Relaxed structures: InAlAsSb

In InAlAsSb, every Sb atom was replaced by P or Bi. Each began in the structure of InAlAsSb, and the atoms and the lattice relaxed within its symmetry.

InAlAsSb (P3m1), relaxed in PBE (VASP):
{"group": "P3m1", "cell": {"a": 4.351, "c": 7.239}, "sites": [["Al", "1a", 0, 0, 0.4851], ["As", "1c", "2/3", "1/3", 0.39], ["In", "1c", "2/3", "1/3", 0.0197], ["Sb", "1a", 0, 0, 0.8573]]}

InAlAsSb (P3m1), relaxed in PBE+D3 (GPAW):
{"group": "P3m1", "cell": {"a": 4.314, "c": 7.172}, "sites": [["Al", "1a", 0, 0, 0.4853], ["As", "1c", "2/3", "1/3", 0.3896], ["In", "1c", "2/3", "1/3", 0.0196], ["Sb", "1a", 0, 0, 0.8575]]}

InAlAsP (P3m1), relaxed in PBE (VASP):
{"group": "P3m1", "cell": {"a": 4.124, "c": 6.772}, "sites": [["Al", "1a", 0, 0, 0.5073], ["As", "1c", "2/3", "1/3", 0.39], ["In", "1c", "2/3", "1/3", 0.9953], ["P", "1a", 0, 0, 0.8594]]}

InAlAsBi (P3m1), unstable to distortion according to a learned potential, relaxed in PBE (VASP):
{"group": "P3m1", "cell": {"a": 4.406, "c": 7.404}, "sites": [["Al", "1a", 0, 0, 0.4784], ["As", "1c", "2/3", "1/3", 0.3911], ["Bi", "1a", 0, 0, 0.8545], ["In", "1c", "2/3", "1/3", 0.028]]}

InAlAsBi (P3m1), unstable to distortion according to a learned potential, relaxed in PBE+D3 (GPAW):
{"group": "P3m1", "cell": {"a": 4.369, "c": 7.325}, "sites": [["Al", "1a", 0, 0, 0.4786], ["As", "1c", "2/3", "1/3", 0.3906], ["Bi", "1a", 0, 0, 0.855], ["In", "1c", "2/3", "1/3", 0.0277]]}

InAlAsBi (P3m1), unstable to distortion according to a learned potential, relaxed in r2SCAN (VASP):
{"group": "P3m1", "cell": {"a": 4.354, "c": 7.312}, "sites": [["Al", "1a", 0, 0, 0.4796], ["As", "1c", "2/3", "1/3", 0.3904], ["Bi", "1a", 0, 0, 0.8549], ["In", "1c", "2/3", "1/3", 0.0271]]}

InAlAsBi (P3m1), unstable to distortion according to a learned potential, relaxed in LDA (CP2K):
{"group": "P3m1", "cell": {"a": 4.308, "c": 7.208}, "sites": [["Al", "1a", 0, 0, 0.479], ["As", "1c", "2/3", "1/3", 0.3909], ["Bi", "1a", 0, 0, 0.8557], ["In", "1c", "2/3", "1/3", 0.0265]]}

InAlAsBi (P3m1), held on the lattice of InAlAsSb, relaxed in PBE (VASP):
{"group": "P3m1", "cell": {"a": 4.353, "c": 7.238}, "sites": [["Al", "1a", 0, 0, 0.4763], ["As", "1c", "2/3", "1/3", 0.3938], ["Bi", "1a", 0, 0, 0.8534], ["In", "1c", "2/3", "1/3", 0.0285]]}

InAlAsBi (P3m1), held on the lattice of InAlAsSb, relaxed in r2SCAN (VASP):
{"group": "P3m1", "cell": {"a": 4.304, "c": 7.17}, "sites": [["Al", "1a", 0, 0, 0.4778], ["As", "1c", "2/3", "1/3", 0.3926], ["Bi", "1a", 0, 0, 0.8538], ["In", "1c", "2/3", "1/3", 0.0277]]}

InAlAsBi (P3m1), held on the lattice of InAlAsSb, relaxed in LDA (CP2K):
{"group": "P3m1", "cell": {"a": 4.261, "c": 7.075}, "sites": [["Al", "1a", 0, 0, 0.4769], ["As", "1c", "2/3", "1/3", 0.3934], ["Bi", "1a", 0, 0, 0.8545], ["In", "1c", "2/3", "1/3", 0.0271]]}
